Relaxed structures: HgZn3SeTe3

In HgZn3SeTe3, every Zn atom was replaced by Mg, Mn or Cd. Each began in the structure of HgZn3SeTe3, and the atoms and the lattice relaxed within its symmetry.

HgZn3SeTe3 (P3m1), relaxed in PBEsol+D3(BJ) (GPAW):
{"group": "P3m1", "cell": {"a": 4.219, "c": 14.008}, "sites": [["Hg", "1c", "2/3", "1/3", 0.5108], ["Se", "1a", 0, 0, 0.9417], ["Te", "1a", 0, 0, 0.4219], ["Te", "1c", "2/3", "1/3", 0.175], ["Te", "1c", "2/3", "1/3", 0.7056], ["Zn", "1a", 0, 0, 0.2375], ["Zn", "1a", 0, 0, 0.7685], ["Zn", "1c", "2/3", "1/3", 0.989]]}

HgZn3SeTe3 (P3m1), relaxed in MS0 (VASP):
{"group": "P3m1", "cell": {"a": 4.303, "c": 14.171}, "sites": [["Hg", "1c", "2/3", "1/3", 0.5083], ["Se", "1a", 0, 0, 0.94], ["Te", "1a", 0, 0, 0.4255], ["Te", "1c", "2/3", "1/3", 0.177], ["Te", "1c", "2/3", "1/3", 0.7029], ["Zn", "1a", 0, 0, 0.2401], ["Zn", "1a", 0, 0, 0.7659], ["Zn", "1c", "2/3", "1/3", 0.9901]]}

HgZn3SeTe3 (P3m1), relaxed in B1WC (VASP):
{"group": "P3m1", "cell": {"a": 4.276, "c": 14.086}, "sites": [["Hg", "1c", "2/3", "1/3", 0.5093], ["Se", "1a", 0, 0, 0.9412], ["Te", "1a", 0, 0, 0.4237], ["Te", "1c", "2/3", "1/3", 0.1759], ["Te", "1c", "2/3", "1/3", 0.7048], ["Zn", "1a", 0, 0, 0.2382], ["Zn", "1a", 0, 0, 0.7676], ["Zn", "1c", "2/3", "1/3", 0.9893]]}

HgZn3SeTe3 (P3m1), relaxed in PBEsol+D3 (SIESTA):
{"group": "P3m1", "cell": {"a": 4.289, "c": 14.172}, "sites": [["Hg", "1c", "2/3", "1/3", 0.5101], ["Se", "1a", 0, 0, 0.9424], ["Te", "1a", 0, 0, 0.4234], ["Te", "1c", "2/3", "1/3", 0.1745], ["Te", "1c", "2/3", "1/3", 0.7056], ["Zn", "1a", 0, 0, 0.237], ["Zn", "1a", 0, 0, 0.7695], ["Zn", "1c", "2/3", "1/3", 0.9875]]}

HgMg3SeTe3 (P3m1), relaxed in PBEsol (our DFT code):
{"group": "P3m1", "cell": {"a": 4.498, "c": 14.505}, "sites": [["Hg", "1c", "2/3", "1/3", 0.5056], ["Mg", "1a", 0, 0, 0.2417], ["Mg", "1a", 0, 0, 0.7649], ["Mg", "1c", "2/3", "1/3", 0.9837], ["Se", "1a", 0, 0, 0.9421], ["Te", "1a", 0, 0, 0.4354], ["Te", "1c", "2/3", "1/3", 0.1768], ["Te", "1c", "2/3", "1/3", 0.6998]]}

HgMn3SeTe3 (P3m1), spin-polarized, not the ground state, relaxed in PBEsol (our DFT code):
{"group": "P3m1", "cell": {"a": 4.403, "c": 14.172}, "sites": [["Hg", "1c", "2/3", "1/3", 0.5076], ["Mn", "1a", 0, 0, 0.2387], ["Mn", "1a", 0, 0, 0.7682], ["Mn", "1c", "2/3", "1/3", 0.9825], ["Se", "1a", 0, 0, 0.9447], ["Te", "1a", 0, 0, 0.4271], ["Te", "1c", "2/3", "1/3", 0.176], ["Te", "1c", "2/3", "1/3", 0.7052]]}

HgMn3SeTe3 (P3m1), spin-polarized, not the ground state, relaxed in HSE06 (our DFT code):
{"group": "P3m1", "cell": {"a": 4.498, "c": 14.525}, "sites": [["Hg", "1c", "2/3", "1/3", 0.5058], ["Mn", "1a", 0, 0, 0.2417], ["Mn", "1a", 0, 0, 0.7649], ["Mn", "1c", "2/3", "1/3", 0.9848], ["Se", "1a", 0, 0, 0.9418], ["Te", "1a", 0, 0, 0.4329], ["Te", "1c", "2/3", "1/3", 0.1772], ["Te", "1c", "2/3", "1/3", 0.7009]]}

HgCd3SeTe3 (P3m1), relaxed in r2SCAN (our DFT code):
{"group": "P3m1", "cell": {"a": 4.566, "c": 14.927}, "sites": [["Cd", "1a", 0, 0, 0.2461], ["Cd", "1a", 0, 0, 0.7612], ["Cd", "1c", "2/3", "1/3", 0.9884], ["Hg", "1c", "2/3", "1/3", 0.5043], ["Se", "1a", 0, 0, 0.9396], ["Te", "1a", 0, 0, 0.4365], ["Te", "1c", "2/3", "1/3", 0.1793], ["Te", "1c", "2/3", "1/3", 0.6946]]}

HgCd3SeTe3 (P3m1), relaxed in PBEsol (our DFT code):
{"group": "P3m1", "cell": {"a": 4.521, "c": 14.782}, "sites": [["Cd", "1a", 0, 0, 0.2461], ["Cd", "1a", 0, 0, 0.7612], ["Cd", "1c", "2/3", "1/3", 0.9884], ["Hg", "1c", "2/3", "1/3", 0.5043], ["Se", "1a", 0, 0, 0.9398], ["Te", "1a", 0, 0, 0.4364], ["Te", "1c", "2/3", "1/3", 0.1794], ["Te", "1c", "2/3", "1/3", 0.6944]]}

HgCd3SeTe3 (P3m1), relaxed in PBEsol+D3(BJ) (GPAW):
{"group": "P3m1", "cell": {"a": 4.456, "c": 14.604}, "sites": [["Cd", "1a", 0, 0, 0.2459], ["Cd", "1a", 0, 0, 0.7615], ["Cd", "1c", "2/3", "1/3", 0.9884], ["Hg", "1c", "2/3", "1/3", 0.5048], ["Se", "1a", 0, 0, 0.9403], ["Te", "1a", 0, 0, 0.4354], ["Te", "1c", "2/3", "1/3", 0.179], ["Te", "1c", "2/3", "1/3", 0.6947]]}

HgCd3SeTe3 (P3m1), relaxed in MS0 (VASP):
{"group": "P3m1", "cell": {"a": 4.542, "c": 14.874}, "sites": [["Cd", "1a", 0, 0, 0.2477], ["Cd", "1a", 0, 0, 0.7591], ["Cd", "1c", "2/3", "1/3", 0.9901], ["Hg", "1c", "2/3", "1/3", 0.5034], ["Se", "1a", 0, 0, 0.9385], ["Te", "1a", 0, 0, 0.4382], ["Te", "1c", "2/3", "1/3", 0.1808], ["Te", "1c", "2/3", "1/3", 0.6922]]}

HgCd3SeTe3 (P3m1), relaxed in B1WC (VASP):
{"group": "P3m1", "cell": {"a": 4.513, "c": 14.711}, "sites": [["Cd", "1a", 0, 0, 0.2462], ["Cd", "1a", 0, 0, 0.7607], ["Cd", "1c", "2/3", "1/3", 0.9885], ["Hg", "1c", "2/3", "1/3", 0.5039], ["Se", "1a", 0, 0, 0.9399], ["Te", "1a", 0, 0, 0.4368], ["Te", "1c", "2/3", "1/3", 0.1797], ["Te", "1c", "2/3", "1/3", 0.6943]]}

HgCd3SeTe3 (P3m1), relaxed in HSE06 (our DFT code):
{"group": "P3m1", "cell": {"a": 4.569, "c": 14.928}, "sites": [["Cd", "1a", 0, 0, 0.2464], ["Cd", "1a", 0, 0, 0.7607], ["Cd", "1c", "2/3", "1/3", 0.9888], ["Hg", "1c", "2/3", "1/3", 0.504], ["Se", "1a", 0, 0, 0.9393], ["Te", "1a", 0, 0, 0.4371], ["Te", "1c", "2/3", "1/3", 0.1798], ["Te", "1c", "2/3", "1/3", 0.694]]}

HgCd3SeTe3 (P3m1), relaxed in PBEsol+D3 (SIESTA):
{"group": "P3m1", "cell": {"a": 4.514, "c": 14.673}, "sites": [["Cd", "1a", 0, 0, 0.2447], ["Cd", "1a", 0, 0, 0.7621], ["Cd", "1c", "2/3", "1/3", 0.9873], ["Hg", "1c", "2/3", "1/3", 0.5042], ["Se", "1a", 0, 0, 0.9415], ["Te", "1a", 0, 0, 0.4358], ["Te", "1c", "2/3", "1/3", 0.1788], ["Te", "1c", "2/3", "1/3", 0.6955]]}

HgMn3SeTe3 (P3m1), held on the lattice of HgZn3SeTe3, spin-polarized, relaxed in r2SCAN (our DFT code):
{"group": "P3m1", "cell": {"a": 4.313, "c": 14.263}, "sites": [["Hg", "1c", "2/3", "1/3", 0.5093], ["Mn", "1a", 0, 0, 0.2414], ["Mn", "1a", 0, 0, 0.7682], ["Mn", "1c", "2/3", "1/3", 0.9844], ["Se", "1a", 0, 0, 0.943], ["Te", "1a", 0, 0, 0.4279], ["Te", "1c", "2/3", "1/3", 0.1741], ["Te", "1c", "2/3", "1/3", 0.7016]]}

HgMn3SeTe3 (P3m1), held on the lattice of HgZn3SeTe3, spin-polarized, relaxed in PBEsol (our DFT code):
{"group": "P3m1", "cell": {"a": 4.28, "c": 14.149}, "sites": [["Hg", "1c", "2/3", "1/3", 0.5104], ["Mn", "1a", 0, 0, 0.2397], ["Mn", "1a", 0, 0, 0.7711], ["Mn", "1c", "2/3", "1/3", 0.9825], ["Se", "1a", 0, 0, 0.9449], ["Te", "1a", 0, 0, 0.4235], ["Te", "1c", "2/3", "1/3", 0.1734], ["Te", "1c", "2/3", "1/3", 0.7045]]}

HgMn3SeTe3 (P3m1), held on the lattice of HgZn3SeTe3, spin-polarized, relaxed in HSE06 (our DFT code):
{"group": "P3m1", "cell": {"a": 4.335, "c": 14.283}, "sites": [["Hg", "1c", "2/3", "1/3", 0.5081], ["Mn", "1a", 0, 0, 0.2422], ["Mn", "1a", 0, 0, 0.7671], ["Mn", "1c", "2/3", "1/3", 0.9844], ["Se", "1a", 0, 0, 0.9427], ["Te", "1a", 0, 0, 0.4304], ["Te", "1c", "2/3", "1/3", 0.1747], ["Te", "1c", "2/3", "1/3", 0.7003]]}
